Relaxed structures: Cd5S3Se2

In Cd5S3Se2, one S atom in 9 (site 1 of 2) was replaced by P, As or Te. All runs used one cell of 30 atoms, in which the atoms and the lattice relaxed.

Cd5S3Se2 (Cm), relaxed in r2SCAN:
{"group": "Cm", "cell": {"a": 7.315, "b": 21.165, "c": 4.226, "beta": 125.28}, "sites": [["Cd", "2a", 0.49, 0.5, 0.99], ["Cd", "4b", 0.0145, 0.1959, 0.0144], ["Cd", "4b", 0.4912, 0.0962, 0.9912], ["S", "2a", 0.2492, 0.5, 0.2492], ["S", "4b", 0.2504, 0.096, 0.2504], ["Se", "4b", 0.2493, 0.302, 0.2493]]}

Cd5S3Se2 (Cm), relaxed in PBEsol:
{"group": "Cm", "cell": {"a": 7.251, "b": 20.976, "c": 4.187, "beta": 125.26}, "sites": [["Cd", "2a", 0.01, 0, 0.0101], ["Cd", "4b", 0.0088, 0.4039, 0.0089], ["Cd", "4b", 0.4854, 0.3043, 0.9854], ["S", "2a", 0.2507, 0, 0.7507], ["S", "4b", 0.2495, 0.4041, 0.7494], ["Se", "4b", 0.2509, 0.198, 0.7509]]}

Cd5S3Se2 (Cm), relaxed in r2SCAN+rVV10:
{"group": "Cm", "cell": {"a": 7.278, "b": 21.064, "c": 4.205, "beta": 125.29}, "sites": [["Cd", "2a", 0.4894, 0.5, 0.9894], ["Cd", "4b", 0.015, 0.1959, 0.015], ["Cd", "4b", 0.491, 0.0962, 0.991], ["S", "2a", 0.2491, 0.5, 0.2491], ["S", "4b", 0.2504, 0.0958, 0.2504], ["Se", "4b", 0.2493, 0.302, 0.2493]]}

P substituting for S (site 1 of 2) in Cd5S3Se2 (Cm), 1 in 9, spin-polarized, relaxed in r2SCAN:
30
Lattice="-4.2174 0.0041 5.9591 8.4464 0.007 5.9673 -2.1063 10.6128 2.9885" pbc="T T T"
Cd -0.009 0.007 0.055
Cd -2.112 2.043 3.005
Cd 2.135 2.029 3.076
S -0.021 2.044 4.467
P 4.221 2.056 4.472
Se 0.011 6.407 4.495
S -0.009 10.613 4.479
Cd 4.243 4.142 5.816
Cd 0.005 4.149 5.89
Cd 0.005 0.014 6.031
Cd 4.238 0.033 5.961
Cd -4.209 8.575 6.032
Cd 0.013 8.583 6.02
S 2.131 0.015 7.45
Se -2.12 4.2 7.461
Se 2.136 4.199 7.461
Se 6.332 4.235 7.474
S 2.119 8.544 7.467
S -2.097 8.58 7.468
Cd -2.099 6.45 8.856
Cd 2.113 6.434 8.866
Cd 6.343 6.476 8.882
Cd 2.089 2.038 9.021
S 4.239 2.051 10.43
Se 0.006 6.446 10.457
Se 4.226 6.421 10.458
S 4.228 10.607 10.454
Cd 4.217 4.159 11.836
Cd 0.006 8.609 11.986
S 2.118 8.589 13.426

P substituting for S (site 1 of 2) in Cd5S3Se2 (Cm), 1 in 9, spin-polarized, relaxed in PBEsol:
30
Lattice="-4.1709 0.0042 5.9132 8.3671 0.0143 5.9312 -2.077 10.5071 2.97" pbc="T T T"
Cd -0.013 0.008 0.052
Cd -2.087 2.023 2.99
Cd 2.125 2.007 3.044
S -0.01 2.025 4.431
P 4.179 2.037 4.439
S -0.002 10.509 4.442
Se 0.022 6.349 4.468
Cd 0.015 4.107 5.846
Cd 4.216 4.087 5.794
Cd 4.205 0.046 5.929
Cd 0.012 0.017 5.983
Cd -4.155 8.491 5.993
Cd 0.027 8.506 5.98
S 2.116 0.015 7.395
Se -2.094 4.162 7.401
Se 2.121 4.165 7.413
Se 6.277 4.206 7.438
S -2.063 8.497 7.416
S 2.108 8.472 7.423
Cd -2.063 6.387 8.792
Cd 2.1 6.379 8.808
Cd 6.294 6.427 8.832
Cd 2.07 2.018 8.952
S 4.196 2.037 10.355
Se 0.015 6.374 10.392
Se 4.191 6.366 10.391
S 4.199 10.511 10.392
Cd 4.182 4.122 11.755
Cd 0.018 8.524 11.902
S 2.109 8.512 13.333

P substituting for S (site 1 of 2) in Cd5S3Se2 (Cm), 1 in 9, spin-polarized, relaxed in r2SCAN+rVV10:
30
Lattice="-4.197 0.0029 5.9264 8.4033 0.0065 5.933 -2.0955 10.5675 2.9703" pbc="T T T"
Cd -0.01 0.007 0.058
S 2.086 0.001 1.484
Cd -2.102 2.034 2.984
Cd 2.121 2.02 3.059
S -0.024 2.033 4.441
P 4.202 2.044 4.444
Se 0.012 6.379 4.471
Cd 4.22 4.127 5.775
Cd 4.216 0.031 5.925
Cd 0.005 4.13 5.857
Cd 0.006 0.015 6.001
Cd -4.188 8.538 5.999
Cd 0.013 8.546 5.987
S 2.124 0.014 7.407
Se -2.113 4.18 7.421
Se 2.128 4.177 7.417
Se 6.296 4.218 7.431
S -2.087 8.546 7.427
S 2.108 8.505 7.425
Cd -2.088 6.422 8.803
Cd 2.103 6.401 8.813
Cd 6.312 6.449 8.829
Cd 2.083 2.027 8.971
S 4.218 2.038 10.371
Se 0.006 6.421 10.399
Se 4.204 6.392 10.401
S 4.203 10.559 10.393
Cd 4.192 4.139 11.766
Cd 0.004 8.575 11.919
S 2.106 8.552 13.351

As substituting for S (site 1 of 2) in Cd5S3Se2 (Cm), 1 in 9, relaxed in r2SCAN:
30
Lattice="-4.2159 0.0033 5.9547 8.491 0.0097 5.9966 -2.1026 10.639 2.987" pbc="T T T"
Cd -2.116 2.048 3.005
Cd 2.091 2.036 3.025
Cd -2.117 10.632 3.038
S -0.027 2.047 4.471
As 4.222 2.067 4.489
Se 0.028 6.429 4.507
S -0.005 10.622 4.466
Cd 0.017 4.159 5.886
Cd 4.304 4.222 5.874
Cd 0.02 0.014 6.031
Cd -4.195 8.586 6.042
Cd 0.035 8.608 6.032
Se -2.117 4.227 7.443
S 2.152 0.016 7.462
Se 2.151 4.203 7.468
Se 6.384 4.26 7.525
S 2.148 8.547 7.475
S -2.079 8.599 7.475
Cd 2.151 6.437 8.88
Cd -2.082 6.463 8.863
Cd 6.401 6.504 8.929
Cd 2.193 2.043 9.01
Cd 2.189 10.609 8.998
S 4.287 2.059 10.471
Se 4.26 6.446 10.477
Se 0.033 6.484 10.458
S 4.28 10.626 10.497
Cd 4.257 4.188 11.861
Cd 0.046 8.635 12.002
S 2.158 8.606 13.444

As substituting for S (site 1 of 2) in Cd5S3Se2 (Cm), 1 in 9, relaxed in PBEsol:
30
Lattice="-4.1766 0.003 5.9083 8.4083 0.0111 5.9473 -2.0816 10.5412 2.9643" pbc="T T T"
Cd -2.095 2.027 2.984
Cd 2.068 2.015 2.998
Cd -2.097 10.533 3.013
S -0.025 2.027 4.436
S -0.005 10.525 4.43
As 4.183 2.048 4.451
Se 0.029 6.37 4.474
Cd 0.017 4.118 5.841
Cd 4.262 4.183 5.83
Cd 0.02 0.014 5.984
Cd -4.154 8.509 5.996
Cd 0.035 8.532 5.985
S 2.13 0.015 7.4
Se -2.099 4.189 7.386
Se 2.13 4.167 7.409
S -2.059 8.522 7.417
S 2.127 8.472 7.417
Se 6.323 4.222 7.466
Cd -2.062 6.407 8.793
Cd 2.128 6.381 8.807
Cd 2.169 2.023 8.935
Cd 6.34 6.449 8.857
Cd 2.167 10.513 8.93
S 4.242 2.04 10.386
Se 0.031 6.424 10.378
Se 4.217 6.388 10.394
S 4.239 10.53 10.413
Cd 4.214 4.147 11.763
Cd 0.042 8.559 11.907
S 2.136 8.528 13.336

As substituting for S (site 1 of 2) in Cd5S3Se2 (Cm), 1 in 9, relaxed in r2SCAN+rVV10:
30
Lattice="-4.1936 0.0029 5.9215 8.4499 0.0111 5.966 -2.09 10.5896 2.9707" pbc="T T T"
Cd -2.107 2.039 2.985
Cd 2.08 2.026 3.008
Cd -2.107 10.583 3.024
S -0.028 2.035 4.444
S -0.004 10.573 4.441
As 4.202 2.056 4.464
Se 0.032 6.401 4.486
Cd 4.287 4.205 5.839
Cd 0.019 4.137 5.851
Cd 0.023 0.016 6.002
Cd -4.17 8.545 6.014
Cd 0.04 8.57 6.002
S 2.145 0.018 7.419
Se -2.106 4.206 7.402
Se 2.143 4.181 7.425
S 2.141 8.507 7.437
S -2.065 8.561 7.437
Se 6.352 4.245 7.489
Cd -2.067 6.431 8.812
Cd 2.143 6.403 8.829
Cd 6.374 6.479 8.885
Cd 2.185 2.034 8.963
Cd 2.183 10.558 8.951
S 4.267 2.05 10.417
Se 4.24 6.419 10.423
Se 0.036 6.457 10.401
S 4.261 10.576 10.444
Cd 4.236 4.17 11.795
Cd 0.05 8.599 11.937
S 2.15 8.569 13.373

Te substituting for S (site 1 of 2) in Cd5S3Se2 (Cm), 1 in 9, relaxed in r2SCAN:
30
Lattice="-4.2577 0.0008 6.0166 8.5153 0.0009 6.0165 -2.1288 10.6587 3.0098" pbc="T T T"
Cd 1.957 2.052 2.93
Cd -2.132 2.046 3.046
S -0.045 2.044 4.518
Te 4.262 2.058 4.508
Se 0.015 6.448 4.537
Cd -0.005 4.174 5.92
Cd 4.291 4.385 6.034
Cd -4.237 8.586 6.11
Cd -0.004 8.622 6.079
Se -2.158 4.254 7.473
Se 2.117 4.265 7.511
S 2.116 8.543 7.522
S -2.116 8.602 7.536
Se 6.432 4.254 7.571
Cd 2.305 2.051 8.942
Cd -2.14 6.468 8.944
Cd 2.113 6.457 8.974
Cd 6.409 6.503 8.982
Cd 6.364 10.635 9.052
Cd -2.132 10.655 9.082
Cd 2.157 10.474 9.184
S 4.298 2.047 10.53
Se -0.014 6.524 10.526
Se 4.254 6.457 10.528
S -4.288 10.623 10.49
S -0.005 10.611 10.526
S 4.295 10.622 10.577
Cd 4.234 4.197 11.911
Cd -0.021 8.632 12.129
S 2.125 8.595 13.53

Te substituting for S (site 1 of 2) in Cd5S3Se2 (Cm), 1 in 9, relaxed in PBEsol:
30
Lattice="-4.2189 0.0008 5.9641 8.4372 0.001 5.9637 -2.1093 10.5624 2.9836" pbc="T T T"
Cd 1.939 2.03 2.905
Cd -2.114 2.025 3.019
S -0.044 2.023 4.478
Te 4.222 2.041 4.468
Se 0.014 6.389 4.501
Cd -0.006 4.132 5.868
Cd 4.252 4.346 5.982
Cd -0.005 8.546 6.027
Cd -4.199 8.509 6.056
Se -2.138 4.214 7.41
Se 2.097 4.225 7.446
Se 6.375 4.215 7.505
S -2.098 8.525 7.47
S 2.096 8.471 7.456
Cd 2.284 2.031 8.866
Cd -2.122 6.412 8.866
Cd 2.094 6.403 8.893
Cd 6.351 6.447 8.902
Cd 6.307 10.538 8.974
Cd -2.113 10.558 9.002
Cd 2.137 10.384 9.103
S 4.258 2.026 10.439
Se 4.215 6.397 10.435
Se -0.015 6.466 10.433
S -4.248 10.527 10.399
S -0.005 10.516 10.433
S 4.255 10.526 10.483
Cd 4.196 4.156 11.805
Cd -0.02 8.557 12.023
S 2.106 8.518 13.411

Te substituting for S (site 1 of 2) in Cd5S3Se2 (Cm), 1 in 9, relaxed in r2SCAN+rVV10:
30
Lattice="-4.2362 0.001 5.985 8.4721 0.001 5.9849 -2.1181 10.6052 2.9942" pbc="T T T"
Cd 1.945 2.042 2.913
Cd -2.122 2.036 3.029
S -0.045 2.03 4.494
Te 4.241 2.045 4.485
Se 0.016 6.418 4.517
Cd -0.005 4.152 5.884
Cd 4.273 4.365 6.001
Cd -0.005 8.582 6.049
Cd -4.214 8.541 6.082
Se -2.148 4.232 7.431
Se 2.106 4.243 7.469
Se 6.402 4.234 7.534
S 2.104 8.5 7.483
S -2.104 8.561 7.499
Cd 2.295 2.042 8.893
Cd -2.13 6.433 8.894
Cd 2.1 6.423 8.926
Cd 6.378 6.473 8.936
Cd -2.121 10.603 9.038
Cd 6.33 10.582 9.006
Cd 2.148 10.418 9.14
S -4.267 10.569 10.433
S 4.276 2.035 10.476
Se 4.231 6.427 10.472
Se -0.016 6.495 10.471
S -0.005 10.557 10.471
S 4.275 10.568 10.524
Cd 4.21 4.176 11.842
Cd -0.022 8.591 12.069
S 2.114 8.553 13.458
